Relaxed structures: Cu2SnTe3

In Cu2SnTe3, a fraction x of the Sn atoms was replaced by Si. Every composition used one cell of 12 atoms with 2 of these sites, and the atoms and the lattice relaxed.

Cu2SnTe3 (Cm), relaxed in r2SCAN (VASP):
{"group": "Cm", "cell": {"a": 7.482, "b": 12.985, "c": 4.362, "beta": 125.61}, "sites": [["Cu", "4b", 0.0006, 0.3297, 0.9999], ["Sn", "2a", 0.0272, 0, 0.0279], ["Te", "2a", 0.2216, 0.5, 0.2225], ["Te", "4b", 0.2777, 0.1797, 0.2775]]}

Cu2SnTe3 (Cm), relaxed in PBEsol (Quantum ESPRESSO):
{"group": "Cm", "cell": {"a": 7.43, "b": 12.914, "c": 4.339, "beta": 125.7}, "sites": [["Cu", "4b", 0.0005, 0.3299, 0.0003], ["Sn", "2a", 0.0267, 0, 0.0267], ["Te", "2a", 0.2183, 0.5, 0.2185], ["Te", "4b", 0.2797, 0.181, 0.2797]]}

Cu4SnSiTe6 (Cm), relaxed in PBEsol (Quantum ESPRESSO):
{"group": "Cm", "cell": {"a": 7.31, "b": 12.682, "c": 7.317, "beta": 107.95}, "sites": [["Cu", "4b", 0.0017, 0.3292, 0.9986], ["Cu", "4b", 0.498, 0.3348, 0.5027], ["Si", "2a", 0.0126, 0, 0.9871], ["Sn", "2a", 0.0129, 0.5, 0.4866], ["Te", "2a", 0.1002, 0, 0.3612], ["Te", "2a", 0.137, 0.5, 0.8995], ["Te", "4b", 0.1333, 0.1673, 0.8669], ["Te", "4b", 0.1382, 0.3162, 0.362]]}

Cu2SiTe3 (Cm), relaxed in r2SCAN (VASP):
{"group": "Cm", "cell": {"a": 7.264, "b": 12.502, "c": 4.231, "beta": 125.61}, "sites": [["Cu", "4b", 0.0003, 0.3335, 0.9997], ["Si", "2a", 0.0275, 0, 0.0281], ["Te", "2a", 0.2571, 0.5, 0.258], ["Te", "4b", 0.2601, 0.1689, 0.2598]]}

Cu2SiTe3 (Cm), relaxed in PBEsol (Quantum ESPRESSO):
{"group": "Cm", "cell": {"a": 7.216, "b": 12.44, "c": 4.233, "beta": 125.89}, "sites": [["Cu", "4b", 0.4997, 0.1661, 0.9997], ["Si", "2a", 0.0259, 0, 0.0258], ["Te", "2a", 0.2557, 0.5, 0.2556], ["Te", "4b", 0.2621, 0.1701, 0.2622]]}
